Crystal record: Ca2Ir4CdSi3 (P-4m2)

Ca2Ir4CdSi3 was derived from Ca2Ir4ZnGe3 (P-4m2) by replacing Ge by Si, then replacing Zn by Cd.

We optimised the atoms and lattice with plane-wave r2SCAN in our DFT code, keeping the symmetry. We then ran the hybrid N12-SX (VASP) on the result. For comparison we relaxed it with PBEsol (our DFT code) and the machine-learned potential SevenNet-l3i5.

Computing times, on virtual CPUs of a shared AMD EPYC server
Method | k-points | One run
r2SCAN (our DFT code) | 8×8×4 | 1.7 min on 1 CPU
PBEsol (our DFT code) | 8×8×4 | 73 s on 1 CPU
TPSS (VASP) | 8×8×4 | not given
N12-SX (VASP) | 8×8×4 | not given
SevenNet-l3i5 | n/a | under 1 s on 1 CPU
One run is the wall time to compute the 10-atom cell from scratch, at fixed geometry with those k-points, plus any analysis of its bands, orbitals and charges, which differs between methods. N12-SX (VASP) takes its exact exchange from every second k-point along each axis.

N12-SX tends to make a metal's bands too wide and its moments too large, so a GGA is often nearer to measurement. N12-SX is a screened hybrid of the Minnesota family, on a nonseparable gradient form that was fitted to molecules and solids. The density of states is a broadened average over interpolated bands, and can be 20% or more from the value at the Fermi level itself.

{"space_group": "P-4m2 (No. 115)", "abc_angstrom": [4.149, 4.149, 10.223], "angles": [90, 90, 90], "sites": [["Ca", "2g", 0, 0.5, 0.2449], ["Cd", "1c", 0.5, 0.5, 0.5], ["Si", "1d", 0, 0, 0.5], ["Si", "2g", 0.5, 0, 0.1198], ["Ir", "1a", 0, 0, 0], ["Ir", "1b", 0.5, 0.5, 0], ["Ir", "2g", 0.5, 0, 0.3493]]}

Property | r2SCAN | N12-SX | PBEsol | SevenNet-l3i5
Formation energy (eV/atom) | −0.753 | n/a | −0.680 | −0.674
Volume per atom (Å³) | 17.59 | n/a | 17.36 | 18.04
Bulk modulus (GPa) | 155 | n/a | 156 | n/a
Density of states at E_F (states/eV per atom) | 0.30 | 0.23 | 0.33 | n/a
Shear modulus (GPa) | 49 | n/a | 48 | n/a
Debye temperature from elasticity (K) | 287 | n/a | 283 | n/a
Highest phonon at Γ (cm⁻¹) | n/a | n/a | 472 | 431

It has no band gap in r2SCAN, and the states at the Fermi level are mainly Ir d and Si p. It has none in N12-SX either.

At 0 K, PBEsol finds no imaginary vibration at the zone centre, though SevenNet-l3i5 finds almost no stiffness against one strain.